Rh2Pt4In7Sn (Pm)

This crystal was modelled from RhPt2Sn4 (R-3m) by replacing 87.5% of the Sn by In in an ordered pattern.

How was it computed?
The geometry is from r2SCAN (500 eV cutoff) under symmetry constraints. Values from the hybrid HSE06, PBEsol and the machine-learned potential PET-OMat-S follow a separate relaxation.

Computing times, on virtual CPUs of a shared AMD EPYC server
Method | k-points | One run
r2SCAN | 8×5×4 | 2.2 min on 2 CPUs
PBEsol | 8×5×4 | 3.5 min on 1 CPU
HSE06 | 8×5×4 | 2.4 min on 12 CPUs
PET-OMat-S | n/a | under 1 s on 1 CPU
One run is the wall time to compute the 14-atom cell from scratch, at fixed geometry with those k-points, plus any analysis of its bands, orbitals and charges, which differs between methods.

HSE06 tends to make a metal's bands too wide and its moments too large, so a GGA is often nearer to measurement. The density of states is a broadened average over interpolated bands, and can be 20% or more from the value at the Fermi level itself.

Where are the atoms?
The crystal is monoclinic (Pm). Its primitive cell in POSCAR format:
Rh2Pt4In7Sn
1.0
-2.0927 -3.6246 0
-6.2448 3.6054 -0.0005
2.0811 -1.2015 -9.6632
Rh In Sn Pt
2 7 1 4
Direct
0 0.9938 0.0011
0.5 0.5057 0.9979
0 0.7992 0.403
0 0.1925 0.5942
0.5 0.7047 0.5923
0.5 0.1242 0.8684
0 0.6168 0.861
0.5 0.8818 0.1414
0 0.376 0.1276
0.5 0.3048 0.4116
0 0.9054 0.7183
0.5 0.4043 0.711
0 0.1039 0.289
0.5 0.5871 0.2832

What does the calculation predict?
Formation energy (eV/atom): r2SCAN gives −0.448, HSE06 gives −0.492, PBEsol gives −0.341, PET-OMat-S gives −0.379
Volume per atom (Å³): r2SCAN gives 20.83, HSE06 gives 20.75, PBEsol gives 20.50, PET-OMat-S gives 21.54
Bulk modulus (GPa): PET-OMat-S gives 98
Density of states within 0.4 eV of E_F (states/eV per atom): r2SCAN gives 0.46, HSE06 gives 0.36, PBEsol gives 0.49

It has no band gap in r2SCAN. It has none in HSE06 either.

What is known of its stability?
At 0 K, PET-OMat-S finds no imaginary vibration in a supercell of 28 atoms. Its r2SCAN energy of mixing from RhPt2Sn4 and RhPt2In4 in the R-3m structure is +6 meV/atom.